Relaxed structures: Na3Li3Bi2

Films of Na3Li3Bi2 with (11-20) faces were cut to different thicknesses. Each has the bulk's composition, and bare surfaces. The in-plane lattice was held at the bulk's, and all atoms relaxed.

The (11-20) surface of Na3Li3Bi2 (P-6m2), 5.2 Å film, relaxed in PBE (Quantum ESPRESSO):
16
Lattice="9.2254 0 0 0 8.9703 0 0 0 15.5916" pbc="T T F"
Na 4.613 4.836 6.125
Li 0 3.871 6.433
Na 3.004 1.47 6.553
Na 6.221 1.47 6.553
Li 1.616 7.633 6.837
Li 7.609 7.633 6.837
Bi 4.613 7.752 6.784
Bi 0 1.215 7.147
Bi 0 5.701 8.444
Li 1.616 3.148 8.755
Li 7.609 3.148 8.755
Bi 4.613 3.267 8.807
Na 3.004 5.955 9.039
Na 6.221 5.955 9.039
Li 0 8.356 9.159
Na 4.613 0.351 9.467

The (11-20) surface of Na3Li3Bi2 (P-6m2), 7.8 Å film, relaxed in PBE (Quantum ESPRESSO):
24
Lattice="9.2254 0 0 0 8.9703 0 0 0 18.1833" pbc="T T F"
Na 2.983 1.442 6.207
Na 6.242 1.442 6.207
Na 4.613 4.732 6.259
Bi 4.613 7.692 6.295
Bi 0 1.378 6.691
Li 1.664 7.801 6.97
Li 7.562 7.801 6.97
Li 0 4.114 7.203
Li 0 0.009 9.092
Na 4.613 0.017 9.092
Li 1.617 2.327 9.092
Li 7.608 2.327 9.092
Bi 4.613 3.086 9.092
Na 3.094 5.951 9.092
Na 6.131 5.951 9.092
Bi 0 6.199 9.092
Li 0 4.114 10.98
Li 1.664 7.801 11.214
Li 7.562 7.801 11.214
Bi 0 1.378 11.493
Na 4.613 4.732 11.925
Bi 4.613 7.692 11.888
Na 2.983 1.442 11.976
Na 6.242 1.442 11.976

The (11-20) surface of Na3Li3Bi2 (P-6m2), 10.4 Å film, relaxed in PBE (Quantum ESPRESSO):
32
Lattice="9.2254 0 0 0 8.9703 0 0 0 20.7749" pbc="T T F"
Na 4.613 4.736 5.947
Na 2.981 1.469 6.348
Na 6.244 1.469 6.348
Bi 4.613 7.676 6.399
Bi 0 1.399 7.01
Li 0 4.16 7.096
Li 1.598 7.875 7.081
Li 7.627 7.875 7.081
Bi 4.613 3.045 8.741
Na 3.069 5.847 8.83
Na 6.157 5.847 8.83
Bi 0 6.183 9.006
Li 1.593 2.611 9.202
Li 7.632 2.611 9.202
Na 4.613 8.943 9.197
Li 0 0.021 9.477
Li 0 4.506 11.297
Na 4.613 4.458 11.578
Li 1.593 7.096 11.573
Li 7.632 7.096 11.573
Bi 0 1.698 11.768
Na 3.069 1.361 11.945
Na 6.157 1.361 11.945
Bi 4.613 7.53 12.034
Li 1.598 3.39 13.693
Li 7.627 3.39 13.693
Li 0 8.645 13.679
Bi 0 5.884 13.765
Bi 4.613 3.191 14.376
Na 2.981 5.954 14.427
Na 6.244 5.954 14.427
Na 4.613 0.251 14.828

The (11-20) surface of Na3Li3Bi2 (P-6m2), 13.0 Å film, relaxed in PBE (Quantum ESPRESSO):
40
Lattice="9.2254 0 0 0 8.9703 0 0 0 23.3665" pbc="T T F"
Na 4.613 4.731 6.066
Na 2.971 1.464 6.3
Na 6.254 1.464 6.3
Bi 4.613 7.674 6.256
Bi 0 1.417 6.959
Li 0 4.201 7.107
Li 1.624 7.854 7.082
Li 7.602 7.854 7.082
Bi 4.613 3.048 8.824
Na 3.092 5.92 8.989
Na 6.133 5.92 8.989
Na 4.613 8.956 8.993
Li 1.523 2.708 9.188
Li 7.702 2.708 9.188
Bi 0 6.119 9.184
Li 0 0.025 9.402
Na 3.055 1.339 11.683
Na 6.17 1.339 11.683
Bi 0 1.659 11.683
Na 4.613 4.377 11.683
Li 0 4.514 11.683
Li 1.554 7.31 11.683
Li 7.672 7.31 11.683
Bi 4.613 7.433 11.683
Li 0 0.025 13.964
Li 1.523 2.708 14.178
Li 7.702 2.708 14.178
Bi 0 6.119 14.183
Na 3.092 5.92 14.378
Na 6.133 5.92 14.378
Na 4.613 8.956 14.373
Bi 4.613 3.048 14.542
Li 0 4.201 16.26
Li 1.624 7.854 16.284
Li 7.602 7.854 16.284
Bi 0 1.417 16.407
Na 2.971 1.464 17.067
Na 6.254 1.464 17.067
Bi 4.613 7.674 17.111
Na 4.613 4.731 17.3
